Relaxed structures: La4Pt4SbAs3

In La4Pt4SbAs3, every As atom was replaced by P or Bi. Each began in the structure of La4Pt4SbAs3, and the atoms and the lattice relaxed within its symmetry.

La4Pt4SbP3 (Imm2), relaxed in PBEsol:
{"group": "Imm2", "cell": {"a": 4.26, "b": 16.421, "c": 7.435}, "sites": [["La", "4d", 0, 0.1313, 0.0107], ["La", "4d", 0, 0.3716, 0.9929], ["P", "2a", 0, 0, 0.3248], ["P", "4d", 0, 0.2483, 0.6682], ["Pt", "2a", 0, 0, 0.6362], ["Pt", "2b", 0, 0.5, 0.6883], ["Pt", "4d", 0, 0.252, 0.3355], ["Sb", "2b", 0, 0.5, 0.3362]]}

La4Pt4SbP3 (Imm2), relaxed in HSE06:
{"group": "Imm2", "cell": {"a": 4.295, "b": 16.51, "c": 7.49}, "sites": [["La", "4d", 0, 0.1311, 0.9892], ["La", "4d", 0, 0.3723, 0.0075], ["P", "2a", 0, 0, 0.6742], ["P", "4d", 0, 0.2491, 0.3319], ["Pt", "2a", 0, 0, 0.3624], ["Pt", "2b", 0, 0.5, 0.3127], ["Pt", "4d", 0, 0.2519, 0.6647], ["Sb", "2b", 0, 0.5, 0.664]]}

La4Pt4Bi3Sb (Imm2), unstable to distortion according to a learned potential, relaxed in PBEsol:
{"group": "Imm2", "cell": {"a": 4.646, "b": 16.234, "c": 8.104}, "sites": [["Bi", "2a", 0, 0, 0.6651], ["Bi", "4d", 0, 0.2535, 0.3321], ["La", "4d", 0, 0.1227, 0.0048], ["La", "4d", 0, 0.3739, 0.9947], ["Pt", "2a", 0, 0, 0.3248], ["Pt", "2b", 0, 0.5, 0.3477], ["Pt", "4d", 0, 0.2484, 0.6641], ["Sb", "2b", 0, 0.5, 0.6712]]}

La4Pt4Bi3Sb (Imm2), unstable to distortion according to a learned potential, relaxed in HSE06:
{"group": "Imm2", "cell": {"a": 4.663, "b": 16.586, "c": 8.121}, "sites": [["Bi", "2a", 0, 0, 0.6646], ["Bi", "4d", 0, 0.2525, 0.3323], ["La", "4d", 0, 0.1226, 0.0038], ["La", "4d", 0, 0.3737, 0.9957], ["Pt", "2a", 0, 0, 0.3242], ["Pt", "2b", 0, 0.5, 0.3473], ["Pt", "4d", 0, 0.2493, 0.6646], ["Sb", "2b", 0, 0.5, 0.6712]]}

La4Pt4SbP3 (Imm2), held on the lattice of La4Pt4SbAs3, relaxed in r2SCAN:
{"group": "Imm2", "cell": {"a": 4.419, "b": 16.485, "c": 7.686}, "sites": [["La", "4d", 0, 0.1315, 0.9878], ["La", "4d", 0, 0.3735, 0.0087], ["P", "2a", 0, 0, 0.6741], ["P", "4d", 0, 0.2491, 0.3316], ["Pt", "2a", 0, 0, 0.3652], ["Pt", "2b", 0, 0.5, 0.3107], ["Pt", "4d", 0, 0.2517, 0.665], ["Sb", "2b", 0, 0.5, 0.6639]]}

La4Pt4SbP3 (Imm2), held on the lattice of La4Pt4SbAs3, relaxed in PBEsol:
{"group": "Imm2", "cell": {"a": 4.387, "b": 16.171, "c": 7.632}, "sites": [["La", "4d", 0, 0.1311, 0.9867], ["La", "4d", 0, 0.3729, 0.0092], ["P", "2a", 0, 0, 0.674], ["P", "4d", 0, 0.2488, 0.3317], ["Pt", "2a", 0, 0, 0.3647], ["Pt", "2b", 0, 0.5, 0.3116], ["Pt", "4d", 0, 0.2528, 0.6651], ["Sb", "2b", 0, 0.5, 0.6645]]}

La4Pt4SbP3 (Imm2), held on the lattice of La4Pt4SbAs3, relaxed in HSE06:
{"group": "Imm2", "cell": {"a": 4.41, "b": 16.361, "c": 7.679}, "sites": [["La", "4d", 0, 0.1311, 0.0131], ["La", "4d", 0, 0.3736, 0.9907], ["P", "2a", 0, 0, 0.3267], ["P", "4d", 0, 0.2498, 0.6682], ["Pt", "2a", 0, 0, 0.636], ["Pt", "2b", 0, 0.5, 0.6874], ["Pt", "4d", 0, 0.2523, 0.3351], ["Sb", "2b", 0, 0.5, 0.3356]]}
